Monoclinic Ag4TiSiTe6 from first principles

This crystal was built from Ag2GeTe3 (Cmc21) by replacing Ge by Ti, then replacing 50% of the Ti by Si in an ordered pattern.

How was it computed?
We optimised the atoms and lattice with plane-wave HSE06 in VASP, keeping the symmetry. For comparison we relaxed it with r2SCAN (VASP) and the machine-learned potential SevenNet-0.

Computing times, on virtual CPUs of a shared Intel Xeon server
Method | k-points | One run
HSE06 (VASP) | 2×2×2 | not given
r2SCAN (VASP) | 4×4×4 | not given
r2SCAN+rVV10 (VASP) | 4×4×4 | not given
TASK (GPAW) | 4×4×4 | 6.1 min on 8 CPUs
PBE0 (VASP) | 2×2×2 | not given
SevenNet-0 | n/a | under 1 s on 1 CPU
One run is the wall time to compute the 12-atom cell from scratch, at fixed geometry with those k-points, plus any analysis of its bands, orbitals and charges, which differs between methods. Semilocal runs correct the energies, forces and stresses of HSE06 (VASP) for a coarse k-mesh, and a single run's time leaves them out.

Spin-orbit coupling is left out of the properties listed below, though the crystal holds Te. The HSE06 k-mesh is coarse, which can put its gap about 0.05 eV off.

Where are the atoms?
Monoclinic, Cm (No. 8), with a = 7.680 Å, b = 13.154 Å, c = 7.394 Å, β = 90.7°
Si 2a (0.665, 0, 0.468)
Ti 2a (0.354, 0, 0.987)
Ag 4b (0.333, 0.3405, 0.000), 4b (0.156, 0.1642, 0.508)
Te 2a (0.660, 0, 0.818), 2a (0.350, 0, 0.357), 4b (0.316, 0.3414, 0.375), 4b (0.181, 0.1556, 0.885)

What does the calculation predict?
Band gap (eV): HSE06 gives 0.81, r2SCAN gives 0.24
Formation energy (eV/atom): HSE06 gives −0.280, r2SCAN gives −0.232, SevenNet-0 gives −0.188
Volume per atom (Å³): HSE06 gives 31.12, r2SCAN gives 30.92, SevenNet-0 gives 31.95
Bulk modulus (GPa): SevenNet-0 gives 39

In HSE06 the gap is indirect; the conduction edge is mainly Ti d. PBE0 typically makes a semiconductor's gap 0.5 eV too wide. The hybrid PBE0 in the program VASP disagrees on the band gap, giving 1.51 eV. Local-orbital LDA in the program SIESTA has no result, as its relaxation didn't settle in 14 steps.

What is known of its stability?
At 0 K, SevenNet-0 finds no imaginary vibration at the zone centre.